Relaxed structures: YRu3Si2

Biaxial strain was applied to YRu3Si2 in the (11-20) plane. Positive strain is tensile. Indices refer to the conventional cell of the ordered crystal (P6/mmm). The atoms and the rest of the lattice relaxed, so that the only stress is the imposed one.

YRu3Si2 (P6/mmm), -0.5% biaxial strain in the (11-20) plane, relaxed in PBEsol (VASP):
{"group": "Cmmm", "cell": {"a": 5.517, "b": 9.46, "c": 3.595}, "sites": [["Ru", "2c", 0, 0.5, 0.5], ["Ru", "4f", 0.25, 0.25, 0.5], ["Si", "4i", 0, 0.333, 0], ["Y", "2a", 0, 0, 0]]}

YRu3Si2 (P6/mmm), -1% biaxial strain in the (11-20) plane, relaxed in PBEsol (VASP):
{"group": "Cmmm", "cell": {"a": 5.543, "b": 9.413, "c": 3.577}, "sites": [["Ru", "2c", 0, 0.5, 0.5], ["Ru", "4f", 0.25, 0.25, 0.5], ["Si", "4i", 0, 0.3327, 0], ["Y", "2a", 0, 0, 0]]}

YRu3Si2 (P6/mmm), -1.5% biaxial strain in the (11-20) plane, relaxed in PBEsol (VASP):
{"group": "Cmmm", "cell": {"a": 5.568, "b": 9.365, "c": 3.559}, "sites": [["Ru", "2c", 0, 0.5, 0.5], ["Ru", "4f", 0.25, 0.25, 0.5], ["Si", "4i", 0, 0.3324, 0], ["Y", "2a", 0, 0, 0]]}

YRu3Si2 (P6/mmm), -1.5% biaxial strain in the (11-20) plane, other dimensions held, relaxed in PBEsol (VASP):
{"group": "Cmmm", "cell": {"a": 5.489, "b": 9.365, "c": 3.559}, "sites": [["Ru", "2c", 0, 0.5, 0.5], ["Ru", "4f", 0.25, 0.25, 0.5], ["Si", "4i", 0, 0.3328, 0], ["Y", "2a", 0, 0, 0]]}
